Relaxed structures: BeBr2

The amount of Se in BeBr2 was varied, by putting it in place of one Br atom in cells of 30, 12 and 6 atoms. In each cell the atoms and the lattice relaxed.

Se substituting for Br in BeBr2 (Ibam), 5% Se, spin-polarized, relaxed in r2SCAN+D3(BJ) (VASP):
30
Lattice="-8.1933 -5.2942 2.7575 8.1303 -5.1926 -2.7577 2.7523 5.2606 8.274" pbc="T T T"
Se 1.241 -9.316 0.001
Br 3.908 -6.411 0.019
Br 1.506 -4.016 -0.001
Br 6.964 -3.993 -0.035
Be 0.046 -0.033 1.348
Be -2.796 -5.221 1.368
Be 2.697 -5.214 1.392
Br 6.59 -1.17 2.721
Br -4.067 -6.372 2.752
Br 1.487 -6.412 2.766
Br -1.595 -4.037 2.755
Br 3.886 -4.009 2.78
Br 1.197 -1.257 2.768
Be -2.802 -5.218 4.143
Be 0.009 -0.013 4.114
Be 5.436 0.036 4.142
Be 2.694 -5.226 4.159
Br -3.963 -4.024 5.549
Br -1.198 -1.211 5.5
Br 4.261 -1.178 5.53
Br 1.202 1.192 5.502
Br 6.657 1.229 5.51
Br 1.515 -4.031 5.561
Be 2.736 -5.26 6.926
Be -0.006 -0.003 6.874
Be 5.462 0.034 6.903
Br -1.202 1.23 8.232
Br -4.242 -1.282 8.258
Br 1.157 -1.211 8.298
Br 1.561 4.001 8.274

Se substituting for Br in BeBr2 (Ibam), 5% Se, spin-polarized, relaxed in rev-vdW-DF2 (VASP):
30
Lattice="-8.0778 -5.2743 2.7631 8.0132 -5.1694 -2.764 2.7156 5.2402 8.2957" pbc="T T T"
Se 1.285 -9.294 0
Br 3.874 -6.397 0.022
Br 1.462 -3.986 -0.005
Br 6.855 -3.961 -0.045
Be 0.07 -0.04 1.345
Be -2.77 -5.183 1.367
Be 2.655 -5.19 1.395
Br 6.503 -1.176 2.716
Br 1.436 -6.392 2.772
Br -4.072 -6.326 2.758
Br -1.565 -4 2.762
Br 3.849 -3.977 2.784
Br 1.201 -1.277 2.789
Be 0.008 -0.013 4.124
Be -2.778 -5.181 4.157
Be 2.656 -5.204 4.169
Be 5.356 0.034 4.155
Br -1.205 -1.218 5.515
Br 4.179 -1.189 5.547
Br 1.204 1.202 5.517
Br 6.589 1.229 5.523
Br -3.936 -3.988 5.574
Br 1.486 -4.003 5.587
Be 2.725 -5.246 6.949
Be -0.009 0 6.891
Be 5.387 0.031 6.921
Br -1.211 1.249 8.245
Br -4.155 -1.303 8.263
Br 1.149 -1.216 8.329
Br 1.534 3.966 8.295

Se substituting for Br in BeBr2 (Ibam), 12.5% Se, spin-polarized, relaxed in r2SCAN+D3(BJ) (VASP):
12
Lattice="2.7335 5.3732 -2.7404 -2.5608 5.2972 2.765 5.2905 0.1041 5.5016" pbc="T T T"
Be 2.801 5.339 -1.393
Br 1.575 6.625 -0.075
Br 3.888 4.134 0.091
Be 2.694 5.439 1.363
Br 1.396 4.304 2.759
Se -1.226 6.445 2.758
Br 3.876 6.629 2.765
Be 2.686 5.438 4.154
Br 3.873 4.124 5.441
Br 4.298 9.496 5.536
Br 1.566 6.622 5.595
Be 2.792 5.349 6.927

Se substituting for Br in BeBr2 (Ibam), 12.5% Se, spin-polarized, relaxed in rev-vdW-DF2 (VASP):
12
Lattice="2.6903 5.3555 -2.7408 -2.5147 5.2844 2.7802 5.2024 0.1143 5.5185" pbc="T T T"
Be 2.774 5.317 -1.395
Br 1.535 6.624 -0.082
Br 3.838 4.105 0.119
Be 2.646 5.439 1.369
Br 1.325 4.304 2.775
Se -1.152 6.42 2.77
Br 3.828 6.634 2.78
Be 2.637 5.441 4.18
Br 3.824 4.101 5.45
Br 1.521 6.625 5.63
Br 4.215 9.461 5.571
Be 2.763 5.338 6.962

Se substituting for Br in BeBr2 (Ibam), 25% Se, spin-polarized, relaxed in r2SCAN+D3(BJ) (VASP) (doubtful):
6
Lattice="-5.1131 -0.2422 0 0 0 -5.5236 -2.7904 -5.476 -2.7618" pbc="T T T"
Be -7.875 -5.706 -6.918
Br -3.924 -4.228 -5.524
Br -1.308 -1.148 -5.524
Be -7.875 -5.706 -4.13
Se -6.623 -4.535 -2.762
Br -4.009 -1.549 -2.762

Se substituting for Br in BeBr2 (Ibam), 25% Se, spin-polarized, relaxed in rev-vdW-DF2 (VASP):
6
Lattice="-5.0235 -0.255 0 0 0 -5.5554 -2.7564 -5.4519 -2.7777" pbc="T T T"
Be -7.743 -5.688 -6.958
Br -3.891 -4.198 -5.555
Br -1.325 -1.149 -5.555
Be -7.743 -5.688 -4.153
Se -6.487 -4.526 -2.778
Br -3.931 -1.579 -2.778
